Relaxed structures: La2Ag3Cu3Al4

In La2Ag3Cu3Al4, every Cu atom was replaced by Ni, Pd or Au. Each began in the structure of La2Ag3Cu3Al4, and the atoms and the lattice relaxed within its symmetry.

La2Ag3Cu3Al4 (Amm2), relaxed in PBE (VASP):
{"group": "Amm2", "cell": {"a": 8.725, "b": 5.456, "c": 9.535}, "sites": [["Ag", "2a", 0, 0, 0.5056], ["Ag", "4c", 0.2556, 0, 0.3289], ["Al", "4d", 0, 0.2453, 0.7495], ["Al", "4e", 0.5, 0.2443, 0.7437], ["Cu", "2b", 0.5, 0, 0.5066], ["Cu", "4c", 0.2545, 0, 0.6725], ["La", "4c", 0.2539, 0, 0.9993]]}

La2Ag3Cu3Al4 (Amm2), relaxed in vdW-DF-C09 (SIESTA):
{"group": "Amm2", "cell": {"a": 8.681, "b": 5.405, "c": 9.372}, "sites": [["Ag", "2a", 0, 0, 0.5054], ["Ag", "4c", 0.2557, 0, 0.3317], ["Al", "4d", 0, 0.2457, 0.75], ["Al", "4e", 0.5, 0.2447, 0.7447], ["Cu", "2b", 0.5, 0, 0.5056], ["Cu", "4c", 0.2548, 0, 0.6686], ["La", "4c", 0.2537, 0, 0.9995]]}

La2Ag3Ni3Al4 (Amm2), relaxed in vdW-DF-C09 (SIESTA):
{"group": "Amm2", "cell": {"a": 8.566, "b": 5.362, "c": 9.292}, "sites": [["Ag", "2a", 0, 0, 0.5032], ["Ag", "4c", 0.258, 0, 0.3323], ["Al", "4d", 0, 0.2449, 0.7452], ["Al", "4e", 0.5, 0.2425, 0.7378], ["La", "4c", 0.2564, 0, 0.999], ["Ni", "2b", 0.5, 0, 0.5082], ["Ni", "4c", 0.2545, 0, 0.6801]]}

La2Ag3Pd3Al4 (Amm2), relaxed in vdW-DF-C09 (SIESTA):
{"group": "Amm2", "cell": {"a": 8.899, "b": 5.376, "c": 9.554}, "sites": [["Ag", "2a", 0, 0, 0.4988], ["Ag", "4c", 0.2509, 0, 0.3279], ["Al", "4d", 0, 0.2494, 0.7431], ["Al", "4e", 0.5, 0.2489, 0.7435], ["La", "4c", 0.2568, 0, 0.0015], ["Pd", "2b", 0.5, 0, 0.5001], ["Pd", "4c", 0.25, 0, 0.6844]]}

La2Ag3Au3Al4 (Amm2), relaxed in vdW-DF-C09 (SIESTA):
{"group": "Amm2", "cell": {"a": 8.971, "b": 5.409, "c": 9.772}, "sites": [["Ag", "2a", 0, 0, 0.4972], ["Ag", "4c", 0.2476, 0, 0.3266], ["Al", "4d", 0, 0.2477, 0.2449], ["Al", "4e", 0.5, 0.2487, 0.2463], ["Au", "2b", 0.5, 0, 0.4963], ["Au", "4c", 0.2479, 0, 0.6829], ["La", "4c", 0.2583, 0, 0.0025]]}

La2Ag3Au3Al4 (Amm2), held on the lattice of La2Ag3Cu3Al4, relaxed in PBE (VASP):
{"group": "Amm2", "cell": {"a": 8.725, "b": 5.456, "c": 9.535}, "sites": [["Ag", "2a", 0, 0, 0.4973], ["Ag", "4c", 0.2478, 0, 0.3255], ["Al", "4d", 0, 0.2473, 0.2446], ["Al", "4e", 0.5, 0.2486, 0.2466], ["Au", "2b", 0.5, 0, 0.4971], ["Au", "4c", 0.2478, 0, 0.6837], ["La", "4c", 0.256, 0, 0.0024]]}

La2Ag3Au3Al4 (Amm2), held on the lattice of La2Ag3Cu3Al4, relaxed in vdW-DF-C09 (SIESTA):
{"group": "Amm2", "cell": {"a": 8.682, "b": 5.406, "c": 9.372}, "sites": [["Ag", "2a", 0, 0, 0.4973], ["Ag", "4c", 0.2477, 0, 0.3272], ["Al", "4d", 0, 0.2475, 0.2458], ["Al", "4e", 0.5, 0.2484, 0.2471], ["Au", "2b", 0.5, 0, 0.4968], ["Au", "4c", 0.2478, 0, 0.6806], ["La", "4c", 0.2559, 0, 0.0023]]}
